RuCoTiSi6 (Imm2)

RuCoTiSi6 was modelled from RuCoNiSi6 (Imm2; itself made from CoSi2 by substitution) by replacing Ni by Pt, then replacing Pt by Ti.

How was it computed?
The geometry is from PBE (VASP, 450 eV cutoff) under symmetry constraints. Values from the machine-learned potential SevenNet-l3i5 follow a separate relaxation.

Computing times, on virtual CPUs of a shared server
Method | k-points | One run
PBE (VASP) | 9×9×9 | 2 min on 6 CPUs
r2SCAN (VASP) | 9×9×9 | 10 min on 6 CPUs
SevenNet-l3i5 | n/a | under 1 s on 1 CPU
One run is the wall time to compute the 9-atom cell from scratch, at fixed geometry with those k-points, plus any analysis of its bands, orbitals and charges, which differs between methods.

The cell's proportions changed by 30% as it relaxed. The density of states is a broadened average over interpolated bands, and can be 20% or more from the value at the Fermi level itself. The properties listed below are for a state with no moment on Co.

What does the calculation predict?
Method | Formation energy (eV/atom) | Volume per atom (Å³) | Bulk modulus (GPa) | Density of states at E_F (states/eV per atom)
PBE | −0.402 | 14.51 | n/a | 0.26
SevenNet-l3i5 | −0.426 | 14.59 | 142 | n/a

It has no band gap in PBE.

What is known of its stability?
At 0 K, SevenNet-l3i5 finds no imaginary vibration in a supercell of 72 atoms.

Where are the atoms?
The crystal is orthorhombic (Imm2). Its primitive cell in JSON:
{"lattice_angstrom": [[0.0, 0.0, 3.6988], [-6.8832, 0.0, 0.0], [3.4416, -5.131, -1.8494]], "species": ["Si", "Si", "Si", "Si", "Si", "Si", "Co", "Ti", "Ru"], "fractional": [[0.4984, 0.2038, 0.9969], [0.1648, 0.3729, 0.3296], [0.1648, 0.9567, 0.3296], [0.8366, 0.1086, 0.6733], [0.8366, 0.5646, 0.6733], [0.4984, 0.7931, 0.9969], [0.973, 0.973, 0.946], [0.6615, 0.6615, 0.3231], [0.3657, 0.3657, 0.7315]]}